Relaxed structures: WMoSe4

In WMoSe4, one Se atom in 16 (next to 3 Mo) was replaced by N, Cl or As. All runs used one cell of 24 atoms, in which the atoms and the lattice relaxed.

N substituting for Se (next to 3 Mo) in WMoSe4 (P-6m2), 1 in 16, spin-polarized, relaxed in rVV10:
{"group": "P3m1", "cell": {"a": 6.66, "c": 13.151}, "sites": [["Mo", "1c", "2/3", "1/3", 0.0067], ["Mo", "3d", 0.1548, 0.3096, 0.0052], ["N", "1a", 0, 0, 0.0753], ["Se", "1a", 0, 0, 0.8608], ["Se", "1c", "2/3", "1/3", 0.3705], ["Se", "1c", "2/3", "1/3", 0.63], ["Se", "3d", 0.002, 0.501, 0.8792], ["Se", "3d", 0.0022, 0.5011, 0.1337], ["Se", "3d", 0.166, 0.332, 0.3706], ["Se", "3d", 0.1672, 0.3345, 0.6298], ["W", "1a", 0, 0, 0.5009], ["W", "3d", 0.5, 0, 0.5]]}

Cl substituting for Se (next to 3 Mo) in WMoSe4 (P-6m2), 1 in 16, relaxed in rVV10:
{"group": "P3m1", "cell": {"a": 6.682, "c": 13.137}, "sites": [["Cl", "1a", 0, 0, 0.1261], ["Mo", "1c", "2/3", "1/3", 0.0002], ["Mo", "3d", 0.1685, 0.337, 0.0009], ["Se", "1a", 0, 0, 0.8724], ["Se", "1c", "2/3", "1/3", 0.37], ["Se", "1c", "2/3", "1/3", 0.6289], ["Se", "3d", 0.0027, 0.5013, 0.8712], ["Se", "3d", 0.1666, 0.3332, 0.3698], ["Se", "3d", 0.1667, 0.3334, 0.629], ["Se", "3d", 0.5007, 0.0014, 0.1307], ["W", "1a", 0, 0, 0.4995], ["W", "3d", 0.0003, 0.5001, 0.4994]]}

As substituting for Se (next to 3 Mo) in WMoSe4 (P-6m2), 1 in 16, spin-polarized, relaxed in rVV10:
{"group": "P3m1", "cell": {"a": 6.72, "c": 13.03}, "sites": [["As", "1a", 0, 0, 0.132], ["Mo", "1c", "2/3", "1/3", 0.0011], ["Mo", "3d", 0.1658, 0.3316, 0.0005], ["Se", "1a", 0, 0, 0.8716], ["Se", "1c", "2/3", "1/3", 0.3694], ["Se", "1c", "2/3", "1/3", 0.6289], ["Se", "3d", 0.0005, 0.5002, 0.1297], ["Se", "3d", 0.1663, 0.3326, 0.3692], ["Se", "3d", 0.1667, 0.3334, 0.6292], ["Se", "3d", 0.5007, 0.0014, 0.8715], ["W", "1a", 0, 0, 0.4994], ["W", "3d", 0.0002, 0.5001, 0.4991]]}
